Relaxed structures: MgGeSi2O6

Sheets with different numbers of (0001) layers were taken from layered MgGeSi2O6, stacked as in the bulk. Indices refer to the conventional cell of the ordered crystal (R3). Each sheet stands free in vacuum, and its atoms and in-plane lattice relaxed.

A sheet of MgGeSi2O6 (R3), 1 layer, relaxed in rev-vdW-DF2 (VASP):
10
Lattice="4.7644 0 0 -2.3822 4.1261 0 0 0 16.6361" pbc="T T F"
Ge 0 2.751 6.438
O 3.221 0.078 7.523
O 0.839 1.297 7.523
O 3.086 2.751 7.523
Si 0 0 8.51
Si 2.382 1.375 8.51
O 1.453 0.233 9.489
O 3.836 1.142 9.489
O 1.858 2.751 9.489
Mg 0 2.751 9.869

A sheet of MgGeSi2O6 (R3), 2 layers, relaxed in rev-vdW-DF2 (VASP):
20
Lattice="4.7662 0 0 -2.3831 4.1277 0 0 0 22.8291" pbc="T T F"
Ge 0 2.752 6.47
O 3.225 0.082 7.549
O 0.842 1.293 7.549
O 3.082 2.752 7.549
Si 0 0 8.534
Si 2.383 1.376 8.535
O 1.458 0.229 9.515
O 3.839 1.148 9.515
O 1.852 2.751 9.515
Mg 0 2.752 9.939
Ge 0 0 12.597
O 0.844 1.465 13.683
O -1.536 2.664 13.683
O 0.692 4.126 13.683
Si 2.383 1.376 14.67
Si 0 2.752 14.676
O 1.855 0.001 15.653
O 3.838 1.606 15.653
O 1.456 2.521 15.653
Mg 0 0 16.043
